Relaxed structures: Lu2InGaSe6

Hydrostatic pressure was applied to Lu2InGaSe6. The atoms and the lattice relaxed at each pressure.

Lu2InGaSe6 (P-6m2), at 1.5 GPa, relaxed in PBEsol (VASP):
{"group": "P-6m2", "cell": {"a": 4.309, "c": 16.015}, "sites": [["Ga", "1a", 0, 0, 0], ["In", "1d", "1/3", "2/3", 0.5], ["Lu", "2i", "2/3", "1/3", 0.242], ["Se", "1e", "2/3", "1/3", 0], ["Se", "1f", "2/3", "1/3", 0.5], ["Se", "2g", 0, 0, 0.1594], ["Se", "2h", "1/3", "2/3", 0.3273]]}

Lu2InGaSe6 (P-6m2), at 3 GPa, relaxed in PBEsol (VASP):
{"group": "P-6m2", "cell": {"a": 4.282, "c": 15.885}, "sites": [["Ga", "1a", 0, 0, 0], ["In", "1d", "1/3", "2/3", 0.5], ["Lu", "2i", "2/3", "1/3", 0.242], ["Se", "1e", "2/3", "1/3", 0], ["Se", "1f", "2/3", "1/3", 0.5], ["Se", "2g", 0, 0, 0.1593], ["Se", "2h", "1/3", "2/3", 0.3275]]}

Lu2InGaSe6 (P-6m2), at 6 GPa, relaxed in PBEsol (VASP):
{"group": "P-6m2", "cell": {"a": 4.234, "c": 15.665}, "sites": [["Ga", "1a", 0, 0, 0], ["In", "1d", "1/3", "2/3", 0.5], ["Lu", "2i", "2/3", "1/3", 0.2421], ["Se", "1e", "2/3", "1/3", 0], ["Se", "1f", "2/3", "1/3", 0.5], ["Se", "2g", 0, 0, 0.1591], ["Se", "2h", "1/3", "2/3", 0.3279]]}
